Relaxed structures: NbW3S3Se5

One point defect at a time was put into NbW3S3Se5: S vacancy (site 2 of 3); S vacancy (site 3 of 3); Nb interstitial. The perfect cell has 24 atoms. Its lattice was held, and the atoms relaxed.

NbW3S3Se5 (Pm), relaxed in r2SCAN+rVV10:
{"group": "Pm", "cell": {"a": 5.703, "b": 3.293, "c": 12.812, "beta": 90.48}, "sites": [["Nb", "1a", 0.8243, 0, 0.2545], ["S", "1b", 0.3278, 0.5, 0.6285], ["S", "1b", 0.3317, 0.5, 0.8676], ["S", "1b", 0.6685, 0.5, 0.3758], ["Se", "1a", 0.1709, 0, 0.1258], ["Se", "1a", 0.176, 0, 0.3837], ["Se", "1a", 0.8278, 0, 0.6187], ["Se", "1a", 0.8336, 0, 0.8771], ["Se", "1b", 0.6641, 0.5, 0.1178], ["W", "1a", 0.1704, 0, 0.7478], ["W", "1b", 0.3483, 0.5, 0.2546], ["W", "1b", 0.6565, 0.5, 0.748]]}

NbW3S3Se5 (Pm), relaxed in rVV10:
{"group": "Pm", "cell": {"a": 5.783, "b": 3.34, "c": 12.86, "beta": 90.64}, "sites": [["Nb", "1a", 0.8259, 0, 0.2546], ["S", "1b", 0.326, 0.5, 0.6274], ["S", "1b", 0.3314, 0.5, 0.869], ["S", "1b", 0.6705, 0.5, 0.3767], ["Se", "1a", 0.1708, 0, 0.1238], ["Se", "1a", 0.1776, 0, 0.386], ["Se", "1a", 0.8261, 0, 0.6168], ["Se", "1a", 0.8336, 0, 0.8791], ["Se", "1b", 0.6643, 0.5, 0.1159], ["W", "1a", 0.1698, 0, 0.7479], ["W", "1b", 0.3485, 0.5, 0.2547], ["W", "1b", 0.6553, 0.5, 0.7481]]}

A neutral S vacancy (site 2 of 3) in NbW3S3Se5 (Pm), 24-atom cell, relaxed in r2SCAN+rVV10:
23
Lattice="-5.7033 3.2935 0.0234 5.7033 3.2935 -0.0234 0.0557 -3.2935 -12.8116" pbc="T T T"
Se -4.687 0.028 -11.21
Se 1.016 -0.028 -11.233
S -1.782 -1.647 -11.103
S -1.806 1.647 -11.118
W -0.93 0.031 -9.587
W -3.614 1.647 -9.573
W 2.027 1.647 -9.602
W -0.93 3.262 -9.587
S 3.883 1.647 -8.084
Se 1.052 0.006 -7.945
Se 1.052 3.288 -7.945
Se -1.014 -0.003 -4.912
Se -1.014 3.297 -4.912
S -3.823 1.647 -4.777
S 1.885 1.647 -4.833
Nb 0.986 0.02 -3.258
W 3.693 1.647 -3.273
Nb 0.986 3.274 -3.258
W -1.989 1.647 -3.246
Se -0.996 3.298 -1.603
Se 4.707 3.289 -1.626
Se 1.896 1.647 -1.5
Se 1.893 4.94 -1.524

A neutral S vacancy (site 2 of 3) in NbW3S3Se5 (Pm), 24-atom cell, relaxed in rVV10:
23
Lattice="-5.7825 3.3401 0.0314 5.7825 3.3401 -0.0314 0.0742 -3.3401 -12.8599" pbc="T T T"
Se -4.736 0.028 -11.265
Se 1.046 -0.028 -11.296
S -1.79 -1.67 -11.154
S -1.813 1.67 -11.18
W -0.93 0.038 -9.619
W -3.635 1.67 -9.6
W 2.076 1.67 -9.638
W -0.93 3.302 -9.619
S 3.96 1.67 -8.102
Se 1.087 0.006 -7.949
Se 1.087 3.335 -7.949
Se -1.029 0.001 -4.961
Se -1.029 3.339 -4.961
S 1.907 1.67 -4.855
S -3.881 1.67 -4.812
Nb 0.995 0.005 -3.274
W -2.022 1.67 -3.259
W 3.76 1.67 -3.294
Nb 0.995 3.335 -3.274
Se -1.007 3.341 -1.583
Se 4.776 3.339 -1.615
Se 1.924 1.67 -1.499
Se 1.919 5.01 -1.503

A neutral S vacancy (site 3 of 3) in NbW3S3Se5 (Pm), 24-atom cell, relaxed in r2SCAN+rVV10:
23
Lattice="-5.7033 3.2935 0.0234 5.7033 3.2935 -0.0234 0.0557 -3.2935 -12.8116" pbc="T T T"
Se -4.702 -0.006 -11.202
Se 1.002 0.006 -11.226
S -1.861 -1.647 -11.091
W -0.961 0.031 -9.567
W -3.647 1.647 -9.562
W 1.996 1.647 -9.58
W -0.961 3.263 -9.567
S 3.9 1.647 -8.071
S -1.828 1.647 -8.035
Se 1.003 -0.028 -7.937
Se 1.003 3.322 -7.937
Se -0.981 0.004 -4.917
Se -0.981 3.29 -4.917
S -3.791 1.647 -4.808
S 1.909 1.647 -4.822
Nb 1.017 -0.007 -3.271
W -1.976 1.647 -3.26
W 3.735 1.647 -3.287
Nb 1.017 3.301 -3.271
Se -0.968 3.293 -1.613
Se 4.736 3.294 -1.636
Se 1.927 1.647 -1.524
Se 1.924 4.94 -1.513

A neutral S vacancy (site 3 of 3) in NbW3S3Se5 (Pm), 24-atom cell, relaxed in rVV10:
23
Lattice="-5.7825 3.3401 0.0314 5.7825 3.3401 -0.0314 0.0742 -3.3401 -12.8599" pbc="T T T"
Se -4.746 -0.006 -11.265
Se 1.037 0.006 -11.297
S -1.862 -1.67 -11.152
W -0.955 0.037 -9.606
W -3.663 1.67 -9.597
W 2.051 1.67 -9.624
W -0.955 3.303 -9.606
S 3.982 1.67 -8.098
S -1.825 1.67 -8.043
Se 1.044 -0.028 -7.949
Se 1.044 3.368 -7.949
Se -1.003 0.002 -4.962
Se -1.003 3.338 -4.962
S 1.925 1.67 -4.857
S -3.855 1.67 -4.826
Nb 1.02 -0.001 -3.285
W -2.002 1.67 -3.27
W 3.781 1.67 -3.306
Nb 1.02 3.341 -3.285
Se -0.985 3.341 -1.59
Se 4.798 3.339 -1.621
Se 1.948 1.67 -1.505
Se 1.945 5.01 -1.502

A neutral Nb interstitial in NbW3S3Se5 (Pm), 24-atom cell, relaxed in r2SCAN+rVV10 (doubtful: the cells may differ in a second way, such as a distortion that only some of them made, so their differences needn't come from the stated change):
25
Lattice="-5.7033 3.2935 0.0234 5.7033 3.2935 -0.0234 0.0557 -3.2935 -12.8116" pbc="T T T"
Nb -1.441 0.856 -12.684
Se 0.552 -2.437 -11.148
S 3.42 -0.811 -11.053
Se 0.612 0.856 -11.146
S -2.283 -0.77 -11.03
W 1.568 -0.816 -9.49
W -1.354 0.856 -9.465
W 4.331 0.856 -9.514
W 1.568 2.528 -9.49
S 3.437 2.507 -7.973
S -2.266 2.499 -7.95
Se 0.594 0.856 -7.832
Se 0.564 4.15 -7.819
Se -0.595 -0.795 -4.881
Se -0.595 2.507 -4.881
S -3.374 0.856 -4.788
S 2.329 0.856 -4.785
W -1.558 0.856 -3.207
Nb -4.319 2.479 -3.215
Nb 1.384 2.527 -3.238
W -1.543 4.15 -3.204
Se -0.542 2.476 -1.558
Se -0.542 5.824 -1.558
Se -3.443 4.15 -1.476
Se 2.325 4.15 -1.478

A neutral Nb interstitial in NbW3S3Se5 (Pm), 24-atom cell, relaxed in rVV10 (doubtful: the cells may differ in a second way, such as a distortion that only some of them made, so their differences needn't come from the stated change):
25
Lattice="-5.7825 3.3401 0.0314 5.7825 3.3401 -0.0314 0.0742 -3.3401 -12.8599" pbc="T T T"
Nb -1.446 0.868 -12.727
Se 0.571 -2.472 -11.195
Se 0.649 0.868 -11.192
S -2.299 -0.784 -11.063
S 3.483 -0.819 -11.094
W 1.609 -0.832 -9.503
W -1.354 0.868 -9.479
W 4.408 0.868 -9.532
W 1.609 2.569 -9.503
S 3.506 2.545 -7.97
S -2.277 2.532 -7.939
Se 0.623 0.868 -7.817
Se 0.59 4.209 -7.799
Se -0.604 -0.806 -4.943
Se -0.604 2.543 -4.943
S -3.425 0.868 -4.844
S 2.357 0.868 -4.842
Nb 1.409 2.567 -3.278
W -1.59 0.868 -3.244
Nb -4.374 2.509 -3.247
W -1.569 4.209 -3.237
Se -0.544 2.507 -1.567
Se -0.544 5.911 -1.567
Se -3.501 4.209 -1.479
Se 2.356 4.209 -1.48
